Relaxed structures: Sn4As3P

In Sn4As3P, one Sn atom in 16 (next to 6 As) was replaced by Al or Sb. All runs used one cell of 32 atoms, in which the atoms and the lattice relaxed.

Al substituting for Sn (next to 6 As) in Sn4As3P (Pm-3m), 1 in 16, relaxed in PBE (Quantum ESPRESSO):
{"group": "Im-3m", "cell": {"a": 11.453}, "sites": [["Al", "2a", 0, 0, 0], ["As", "12d", 0, 0.25, 0.5], ["As", "12e", 0, 0, 0.2378], ["P", "8c", 0.25, 0.25, 0.25], ["Sn", "6b", 0, 0, 0.5], ["Sn", "24h", 0, 0.2492, 0.2492]]}

Sb substituting for Sn (next to 6 As) in Sn4As3P (Pm-3m), 1 in 16, relaxed in PBE (Quantum ESPRESSO):
{"group": "Im-3m", "cell": {"a": 11.518}, "sites": [["As", "12d", 0, 0.25, 0.5], ["As", "12e", 0, 0, 0.25], ["P", "8c", 0.25, 0.25, 0.25], ["Sb", "2a", 0, 0, 0], ["Sn", "6b", 0, 0, 0.5], ["Sn", "24h", 0, 0.2501, 0.2501]]}
